Relaxed structures: Hf2Zr3Ga

In Hf2Zr3Ga, every Ga atom was replaced by In or Pb. Each began in the structure of Hf2Zr3Ga, and the atoms and the lattice relaxed within its symmetry.

Hf2Zr3Pb (P-6m2), held on the lattice of Hf2Zr3Ga, relaxed in PBEsol (VASP):
{"group": "P-6m2", "cell": {"a": 3.155, "c": 14.769}, "sites": [["Hf", "2g", 0, 0, 0.1662], ["Pb", "1b", 0, 0, 0.5], ["Zr", "1e", "2/3", "1/3", 0], ["Zr", "2i", "2/3", "1/3", 0.3302]]}
